Relaxed structures: PdAg2Sn4

In PdAg2Sn4, every Pd atom was replaced by In or Pt. Each began in the structure of PdAg2Sn4, and the atoms and the lattice relaxed within its symmetry.

PdAg2Sn4 (C2/m), relaxed in r2SCAN+SOC (our DFT code):
{"group": "C2/m", "cell": {"a": 13.037, "b": 4.346, "c": 5.717, "beta": 104.31}, "sites": [["Ag", "4i", 0.2115, 0, 0.3417], ["Pd", "2a", 0, 0, 0], ["Sn", "4i", 0.0512, 0.5, 0.2979], ["Sn", "4i", 0.1745, 0, 0.8289]]}

PdAg2Sn4 (C2/m), relaxed in OFR2 (VASP):
{"group": "C2/m", "cell": {"a": 12.945, "b": 4.313, "c": 5.679, "beta": 104.75}, "sites": [["Ag", "4i", 0.213, 0, 0.3388], ["Pd", "2a", 0, 0, 0], ["Sn", "4i", 0.0529, 0.5, 0.3011], ["Sn", "4i", 0.173, 0, 0.8243]]}

PdAg2Sn4 (C2/m), relaxed in rev-vdW-DF2 (CP2K):
{"group": "C2/m", "cell": {"a": 13.285, "b": 4.416, "c": 5.873, "beta": 105.85}, "sites": [["Ag", "4i", 0.2141, 0, 0.3391], ["Pd", "2a", 0, 0, 0], ["Sn", "4i", 0.0544, 0.5, 0.3037], ["Sn", "4i", 0.1709, 0, 0.8228]]}

InAg2Sn4 (C2/m), unstable to distortion according to a learned potential, relaxed in PBEsol (our DFT code):
{"group": "C2/m", "cell": {"a": 13.571, "b": 4.441, "c": 6.046, "beta": 110.16}, "sites": [["Ag", "4i", 0.215, 0, 0.3327], ["In", "2a", 0, 0, 0], ["Sn", "4i", 0.0681, 0.5, 0.3545], ["Sn", "4i", 0.1809, 0, 0.8136]]}

InAg2Sn4 (C2/m), unstable to distortion according to a learned potential, relaxed in HSE06 (our DFT code):
{"group": "C2/m", "cell": {"a": 13.71, "b": 4.48, "c": 6.143, "beta": 110.59}, "sites": [["Ag", "4i", 0.2156, 0, 0.3372], ["In", "2a", 0, 0, 0], ["Sn", "4i", 0.0651, 0.5, 0.3537], ["Sn", "4i", 0.1812, 0, 0.8212]]}

InAg2Sn4 (C2/m), unstable to distortion according to a learned potential, relaxed in rev-vdW-DF2 (CP2K):
{"group": "C2/m", "cell": {"a": 13.902, "b": 4.571, "c": 6.28, "beta": 111.22}, "sites": [["Ag", "4i", 0.2155, 0, 0.3387], ["In", "2a", 0, 0, 0], ["Sn", "4i", 0.0649, 0.5, 0.351], ["Sn", "4i", 0.1813, 0, 0.818]]}

PtAg2Sn4 (C2/m), relaxed in PBEsol (our DFT code):
{"group": "C2/m", "cell": {"a": 12.913, "b": 4.329, "c": 5.666, "beta": 104.8}, "sites": [["Ag", "4i", 0.2161, 0, 0.3405], ["Pt", "2a", 0, 0, 0], ["Sn", "4i", 0.0535, 0.5, 0.3013], ["Sn", "4i", 0.1736, 0, 0.8249]]}

PtAg2Sn4 (C2/m), relaxed in r2SCAN+SOC (our DFT code):
{"group": "C2/m", "cell": {"a": 13.063, "b": 4.336, "c": 5.714, "beta": 103.02}, "sites": [["Ag", "4i", 0.2122, 0, 0.3469], ["Pt", "2a", 0, 0, 0], ["Sn", "4i", 0.049, 0.5, 0.2944], ["Sn", "4i", 0.1771, 0, 0.8361]]}

PtAg2Sn4 (C2/m), relaxed in OFR2 (VASP):
{"group": "C2/m", "cell": {"a": 12.956, "b": 4.317, "c": 5.674, "beta": 103.89}, "sites": [["Ag", "4i", 0.2144, 0, 0.3435], ["Pt", "2a", 0, 0, 0], ["Sn", "4i", 0.0517, 0.5, 0.299], ["Sn", "4i", 0.1756, 0, 0.8305]]}

PtAg2Sn4 (C2/m), relaxed in HSE06 (our DFT code):
{"group": "C2/m", "cell": {"a": 13.027, "b": 4.333, "c": 5.727, "beta": 103.1}, "sites": [["Ag", "4i", 0.2125, 0, 0.345], ["Pt", "2a", 0, 0, 0], ["Sn", "4i", 0.0481, 0.5, 0.2943], ["Sn", "4i", 0.1763, 0, 0.8345]]}

PtAg2Sn4 (C2/m), relaxed in rev-vdW-DF2 (CP2K):
{"group": "C2/m", "cell": {"a": 13.289, "b": 4.411, "c": 5.853, "beta": 104.78}, "sites": [["Ag", "4i", 0.215, 0, 0.3434], ["Pt", "2a", 0, 0, 0], ["Sn", "4i", 0.0525, 0.5, 0.3007], ["Sn", "4i", 0.1735, 0, 0.8293]]}

InAg2Sn4 (C2/m), held on the lattice of PdAg2Sn4, relaxed in r2SCAN (our DFT code):
{"group": "C2/m", "cell": {"a": 13.047, "b": 4.346, "c": 5.72, "beta": 104.34}, "sites": [["Ag", "4i", 0.2137, 0, 0.3365], ["In", "2a", 0, 0, 0], ["Sn", "4i", 0.069, 0.5, 0.3447], ["Sn", "4i", 0.1835, 0, 0.8189]]}

InAg2Sn4 (C2/m), held on the lattice of PdAg2Sn4, relaxed in PBEsol (our DFT code):
{"group": "C2/m", "cell": {"a": 12.904, "b": 4.322, "c": 5.674, "beta": 105.54}, "sites": [["Ag", "4i", 0.2141, 0, 0.3324], ["In", "2a", 0, 0, 0], ["Sn", "4i", 0.0688, 0.5, 0.3449], ["Sn", "4i", 0.1811, 0, 0.812]]}

InAg2Sn4 (C2/m), held on the lattice of PdAg2Sn4, relaxed in HSE06 (our DFT code):
{"group": "C2/m", "cell": {"a": 13.029, "b": 4.33, "c": 5.739, "beta": 104.37}, "sites": [["Ag", "4i", 0.2135, 0, 0.3363], ["In", "2a", 0, 0, 0], ["Sn", "4i", 0.0681, 0.5, 0.3444], ["Sn", "4i", 0.1825, 0, 0.8178]]}

InAg2Sn4 (C2/m), held on the lattice of PdAg2Sn4, relaxed in rev-vdW-DF2 (CP2K):
{"group": "C2/m", "cell": {"a": 13.285, "b": 4.416, "c": 5.872, "beta": 105.84}, "sites": [["Ag", "4i", 0.2144, 0, 0.3365], ["In", "2a", 0, 0, 0], ["Sn", "4i", 0.0675, 0.5, 0.3442], ["Sn", "4i", 0.1814, 0, 0.8159]]}
